Relaxed structures: GeSi2N4

One point defect at a time was put into GeSi2N4: N vacancy (site 3 of 8); Ge vacancy (site 1 of 2). The perfect cell has 28 atoms. Its lattice was held, and the atoms relaxed.

A neutral N vacancy (site 3 of 8) in GeSi2N4 (Pm), 28-atom cell, spin-polarized, relaxed in PBE (VASP):
27
Lattice="0 -5.9691 0 7.7851 0 -0.0138 3.8806 2.9845 6.783" pbc="T T T"
N 5.378 -2.985 0.103
N 5.392 0 0.11
Ge 5.337 -4.474 1.159
Ge 5.337 -1.495 1.159
Ge 2.234 -4.472 1.563
Ge 2.234 -1.497 1.563
N 1.317 0 2.047
N 1.315 -2.985 2.067
N 3.918 -4.486 2.336
N 6.768 -4.475 2.332
N 3.918 -1.483 2.336
N 6.768 -1.494 2.332
Si 7.55 -2.985 2.818
Si 7.552 0 2.783
Si 4.166 -1.496 4.08
Si 4.166 1.496 4.08
N 7.796 -2.985 4.539
N 7.735 0 4.506
N 4.935 -2.985 4.564
N 10.271 -1.477 4.71
N 10.271 1.477 4.71
Si 9.387 0 5.148
Si 9.436 -2.985 5.158
Si 6.243 0 5.474
Si 6.364 -2.985 5.562
N 6.308 -1.472 6.482
N 6.308 1.472 6.482

A neutral Ge vacancy (site 1 of 2) in GeSi2N4 (Pm), 28-atom cell, spin-polarized, relaxed in PBE (VASP):
27
Lattice="0 -5.9691 0 7.7851 0 -0.0138 3.8806 2.9845 6.783" pbc="T T T"
N 5.345 -2.993 0.128
N 5.345 0.009 0.128
Ge 5.216 -4.477 1.195
Ge 5.347 -1.492 1.158
Ge 2.272 -1.492 1.504
N 1.334 -2.958 2.021
N 1.334 -0.027 2.021
N 6.772 -4.477 2.279
N 3.925 -1.492 2.336
N 6.796 -1.492 2.315
N 3.844 -4.477 2.394
Si 7.591 -3.007 2.777
Si 7.591 0.023 2.777
Si 4.091 -1.492 4.083
Si 4.059 1.492 4.1
N 7.793 -3.026 4.5
N 7.793 0.042 4.5
N 4.892 -2.986 4.577
N 4.892 0.001 4.577
N 10.242 -1.492 4.731
N 10.253 1.492 4.805
Si 9.401 -2.986 5.181
Si 9.401 0.002 5.181
Si 6.37 -2.968 5.552
Si 6.37 -0.017 5.552
N 6.452 -1.492 6.386
N 6.377 1.492 6.454
